Relaxed structures: PdNiGe

One point defect at a time was put into PdNiGe: Ge vacancy; Ni-on-Ge antisite; Pd vacancy. The perfect cell has 24 atoms. Its lattice was held, and the atoms relaxed.

A neutral Ge vacancy in PdNiGe (P4/nmm), 24-atom cell, relaxed in PBEsol (VASP):
{"group": "I4mm", "cell": {"a": 7.167, "c": 12.418}, "sites": [["Ge", "2a", 0, 0, 0.6253], ["Ge", "4b", 0, 0.5, 0.1213], ["Ge", "8c", 0.2497, 0.2497, 0.8769], ["Ni", "8d", 0, 0.2425, 0.0025], ["Ni", "8d", 0, 0.2494, 0.5002], ["Pd", "2a", 0, 0, 0.319], ["Pd", "2a", 0, 0, 0.8225], ["Pd", "4b", 0, 0.5, 0.3187], ["Pd", "8c", 0.2443, 0.2443, 0.178]]}

A neutral Ni-on-Ge antisite in PdNiGe (P4/nmm), 24-atom cell, spin-polarized, relaxed in PBEsol (VASP):
{"group": "I4mm", "cell": {"a": 7.167, "c": 12.418}, "sites": [["Ge", "2a", 0, 0, 0.6224], ["Ge", "4b", 0, 0.5, 0.1223], ["Ge", "8c", 0.2497, 0.2497, 0.8758], ["Ni", "2a", 0, 0, 0.1295], ["Ni", "8d", 0, 0.2461, 0.0001], ["Ni", "8d", 0, 0.2512, 0.4995], ["Pd", "2a", 0, 0, 0.3283], ["Pd", "2a", 0, 0, 0.8206], ["Pd", "4b", 0, 0.5, 0.3198], ["Pd", "8c", 0.2482, 0.2482, 0.6783]]}

A neutral Pd vacancy in PdNiGe (P4/nmm), 24-atom cell, relaxed in PBEsol (VASP):
{"group": "I4mm", "cell": {"a": 7.167, "c": 12.418}, "sites": [["Ge", "2a", 0, 0, 0.1308], ["Ge", "2a", 0, 0, 0.6218], ["Ge", "4b", 0, 0.5, 0.123], ["Ge", "8c", 0.2474, 0.2474, 0.3765], ["Ni", "8d", 0, 0.2481, 0.0007], ["Ni", "8d", 0, 0.25, 0.4992], ["Pd", "2a", 0, 0, 0.8214], ["Pd", "4b", 0, 0.5, 0.3197], ["Pd", "8c", 0.25, 0.25, 0.6787]]}
